Relaxed structures: NaCuZrS3

In NaCuZrS3, one Cu atom in 6 was replaced by Co or Ag. All runs used one cell of 36 atoms, in which the atoms and the lattice relaxed.

NaCuZrS3 (Cmcm), relaxed in HSE06:
{"group": "Cmcm", "cell": {"a": 3.706, "b": 13.059, "c": 9.774}, "sites": [["Cu", "4c", 0, 0.4688, 0.75], ["Na", "4c", 0, 0.2512, 0.25], ["S", "4c", 0, 0.0764, 0.75], ["S", "8f", 0, 0.3705, 0.5572], ["Zr", "4a", 0, 0, 0]]}

Co substituting for Cu in NaCuZrS3 (Cmcm), 1 in 6, spin-polarized, relaxed in HSE06:
{"group": "Amm2", "cell": {"a": 9.773, "b": 11.102, "c": 13.083}, "sites": [["Co", "2b", 0.5, 0, 0.7944], ["Cu", "2a", 0, 0, 0.8653], ["Cu", "4d", 0, 0.1658, 0.3654], ["Cu", "4e", 0.5, 0.1679, 0.3031], ["Na", "2a", 0, 0, 0.5855], ["Na", "2b", 0.5, 0, 0.0844], ["Na", "4d", 0, 0.1675, 0.0854], ["Na", "4e", 0.5, 0.1707, 0.5771], ["S", "2a", 0, 0, 0.2572], ["S", "2b", 0.5, 0, 0.4097], ["S", "4c", 0.1927, 0, 0.9638], ["S", "4c", 0.3048, 0, 0.7028], ["S", "4d", 0, 0.1668, 0.7582], ["S", "4e", 0.5, 0.163, 0.9089], ["S", "8f", 0.1933, 0.1666, 0.4631], ["S", "8f", 0.3075, 0.1672, 0.2044], ["Zr", "4c", 0.2497, 0, 0.3335], ["Zr", "8f", 0.2509, 0.1657, 0.8342]]}

Co substituting for Cu in NaCuZrS3 (Cmcm), 1 in 6, spin-polarized, relaxed in PBEsol:
{"group": "Amm2", "cell": {"a": 9.66, "b": 10.935, "c": 12.876}, "sites": [["Co", "2b", 0.5, 0, 0.7957], ["Cu", "2a", 0, 0, 0.8638], ["Cu", "4d", 0, 0.1656, 0.3647], ["Cu", "4e", 0.5, 0.1684, 0.3052], ["Na", "2a", 0, 0, 0.5826], ["Na", "2b", 0.5, 0, 0.0883], ["Na", "4d", 0, 0.1675, 0.0821], ["Na", "4e", 0.5, 0.1709, 0.5811], ["S", "2a", 0, 0, 0.2557], ["S", "2b", 0.5, 0, 0.4118], ["S", "4c", 0.1897, 0, 0.9666], ["S", "4c", 0.3109, 0, 0.7005], ["S", "4d", 0, 0.1669, 0.7563], ["S", "4e", 0.5, 0.1593, 0.9085], ["S", "8f", 0.1912, 0.1669, 0.4659], ["S", "8f", 0.3106, 0.1672, 0.2018], ["Zr", "4c", 0.2494, 0, 0.3337], ["Zr", "8f", 0.2513, 0.1649, 0.8336]]}

Co substituting for Cu in NaCuZrS3 (Cmcm), 1 in 6, spin-polarized, relaxed in r2SCAN:
{"group": "Amm2", "cell": {"a": 9.787, "b": 11.094, "c": 12.976}, "sites": [["Co", "2b", 0.5, 0, 0.7955], ["Cu", "2a", 0, 0, 0.8639], ["Cu", "4d", 0, 0.1657, 0.3644], ["Cu", "4e", 0.5, 0.168, 0.3044], ["Na", "2a", 0, 0, 0.5844], ["Na", "2b", 0.5, 0, 0.0856], ["Na", "4d", 0, 0.1674, 0.0841], ["Na", "4e", 0.5, 0.1708, 0.5788], ["S", "2a", 0, 0, 0.2564], ["S", "2b", 0.5, 0, 0.4108], ["S", "4c", 0.1892, 0, 0.965], ["S", "4c", 0.3091, 0, 0.7014], ["S", "4d", 0, 0.167, 0.7572], ["S", "4e", 0.5, 0.1622, 0.9095], ["S", "8f", 0.1901, 0.1667, 0.4645], ["S", "8f", 0.3109, 0.1671, 0.2031], ["Zr", "4c", 0.2497, 0, 0.3336], ["Zr", "8f", 0.2509, 0.1656, 0.834]]}

Ag substituting for Cu in NaCuZrS3 (Cmcm), 1 in 6, relaxed in HSE06:
{"group": "Amm2", "cell": {"a": 9.829, "b": 11.161, "c": 13.096}, "sites": [["Ag", "2b", 0.5, 0, 0.7893], ["Cu", "2a", 0, 0, 0.8674], ["Cu", "4d", 0, 0.1643, 0.3653], ["Cu", "4e", 0.5, 0.165, 0.3013], ["Na", "2a", 0, 0, 0.587], ["Na", "2b", 0.5, 0, 0.0798], ["Na", "4d", 0, 0.1673, 0.0859], ["Na", "4e", 0.5, 0.1666, 0.5808], ["S", "2a", 0, 0, 0.2569], ["S", "2b", 0.5, 0, 0.4091], ["S", "4c", 0.1945, 0, 0.963], ["S", "4c", 0.285, 0, 0.6998], ["S", "4d", 0, 0.1677, 0.7604], ["S", "4e", 0.5, 0.1729, 0.9122], ["S", "8f", 0.1922, 0.1658, 0.4627], ["S", "8f", 0.3068, 0.167, 0.2047], ["Zr", "4c", 0.2501, 0, 0.3333], ["Zr", "8f", 0.2482, 0.1679, 0.8343]]}

Ag substituting for Cu in NaCuZrS3 (Cmcm), 1 in 6, relaxed in PBEsol:
{"group": "Amm2", "cell": {"a": 9.708, "b": 11.024, "c": 12.904}, "sites": [["Ag", "2b", 0.5, 0, 0.7946], ["Cu", "2a", 0, 0, 0.8655], ["Cu", "4d", 0, 0.1646, 0.3633], ["Cu", "4e", 0.5, 0.1648, 0.3023], ["Na", "2a", 0, 0, 0.5832], ["Na", "2b", 0.5, 0, 0.083], ["Na", "4d", 0, 0.1673, 0.0823], ["Na", "4e", 0.5, 0.1646, 0.586], ["S", "2a", 0, 0, 0.2548], ["S", "2b", 0.5, 0, 0.4105], ["S", "4c", 0.1917, 0, 0.9651], ["S", "4c", 0.2886, 0, 0.697], ["S", "4d", 0, 0.1674, 0.7582], ["S", "4e", 0.5, 0.1752, 0.9152], ["S", "8f", 0.1895, 0.1656, 0.4648], ["S", "8f", 0.3093, 0.1671, 0.2019], ["Zr", "4c", 0.2501, 0, 0.333], ["Zr", "8f", 0.2486, 0.168, 0.8342]]}

Ag substituting for Cu in NaCuZrS3 (Cmcm), 1 in 6, relaxed in r2SCAN:
{"group": "Amm2", "cell": {"a": 9.839, "b": 11.163, "c": 12.995}, "sites": [["Ag", "2b", 0.5, 0, 0.7928], ["Cu", "2a", 0, 0, 0.8658], ["Cu", "4d", 0, 0.1644, 0.3636], ["Cu", "4e", 0.5, 0.1648, 0.3024], ["Na", "2a", 0, 0, 0.586], ["Na", "2b", 0.5, 0, 0.081], ["Na", "4d", 0, 0.1672, 0.0843], ["Na", "4e", 0.5, 0.1652, 0.5835], ["S", "2a", 0, 0, 0.2557], ["S", "2b", 0.5, 0, 0.4099], ["S", "4c", 0.191, 0, 0.9639], ["S", "4c", 0.2883, 0, 0.6979], ["S", "4d", 0, 0.1677, 0.7592], ["S", "4e", 0.5, 0.1748, 0.9143], ["S", "8f", 0.1887, 0.1658, 0.4636], ["S", "8f", 0.3101, 0.167, 0.2033], ["Zr", "4c", 0.2502, 0, 0.3332], ["Zr", "8f", 0.2482, 0.1681, 0.8342]]}
